Relaxed structures: InNbO2S2

Biaxial strain was applied to InNbO2S2 in the (001) plane. Positive strain is tensile. Indices refer to the conventional cell of the ordered crystal (P21). The atoms and the rest of the lattice relaxed, so that the only stress is the imposed one.

InNbO2S2 (P21), -1.6% biaxial strain in the (001) plane, relaxed in PBEsol (VASP):
{"group": "P2_1", "cell": {"a": 5.656, "b": 5.594, "c": 5.856, "beta": 94.9}, "sites": [["In", "2a", 0.301, 0.2989, 0.0405], ["Nb", "2a", 0.1795, 0.684, 0.5616], ["O", "2a", 0.0509, 0.4219, 0.3651], ["O", "2a", 0.3817, 0.5994, 0.8136], ["S", "2a", 0.0937, 0.9292, 0.1869], ["S", "2a", 0.4605, 0.0664, 0.6698]]}

InNbO2S2 (P21), -0.8% biaxial strain in the (001) plane, relaxed in PBEsol (VASP):
{"group": "P2_1", "cell": {"a": 5.702, "b": 5.639, "c": 5.828, "beta": 95.24}, "sites": [["In", "2a", 0.3036, 0.2959, 0.0358], ["Nb", "2a", 0.1769, 0.6854, 0.5593], ["O", "2a", 0.0492, 0.4235, 0.3653], ["O", "2a", 0.3809, 0.5981, 0.809], ["S", "2a", 0.0925, 0.9328, 0.1857], ["S", "2a", 0.4637, 0.0643, 0.6726]]}

InNbO2S2 (P21), +0.8% biaxial strain in the (001) plane, relaxed in PBEsol (VASP):
{"group": "P2_1", "cell": {"a": 5.788, "b": 5.73, "c": 5.794, "beta": 96.04}, "sites": [["In", "2a", 0.0276, 0.7093, 0.3079], ["Nb", "2a", 0.445, 0.813, 0.8274], ["O", "2a", 0.1992, 0.9039, 0.6206], ["O", "2a", 0.3663, 0.5739, 0.0454], ["S", "2a", 0.1837, 0.0604, 0.0897], ["S", "2a", 0.3224, 0.4394, 0.5302]]}

InNbO2S2 (P21), +1.6% biaxial strain in the (001) plane, relaxed in PBEsol (VASP):
{"group": "P2_1", "cell": {"a": 5.768, "b": 5.776, "c": 5.84, "beta": 96.37}, "sites": [["In", "2a", 0.0245, 0.7112, 0.3097], ["Nb", "2a", 0.4472, 0.8129, 0.8295], ["O", "2a", 0.203, 0.9045, 0.6217], ["O", "2a", 0.3668, 0.5732, 0.0439], ["S", "2a", 0.1829, 0.0575, 0.0883], ["S", "2a", 0.32, 0.4407, 0.5277]]}

InNbO2S2 (P21), +1.6% biaxial strain in the (001) plane, other dimensions held, relaxed in PBEsol (VASP):
{"group": "P2_1", "cell": {"a": 5.808, "b": 5.776, "c": 5.84, "beta": 95.74}, "sites": [["In", "2a", 0.0244, 0.7109, 0.3094], ["Nb", "2a", 0.4466, 0.8136, 0.8287], ["O", "2a", 0.2043, 0.9043, 0.623], ["O", "2a", 0.3684, 0.5725, 0.0426], ["S", "2a", 0.1833, 0.0574, 0.0889], ["S", "2a", 0.3178, 0.4412, 0.5257]]}
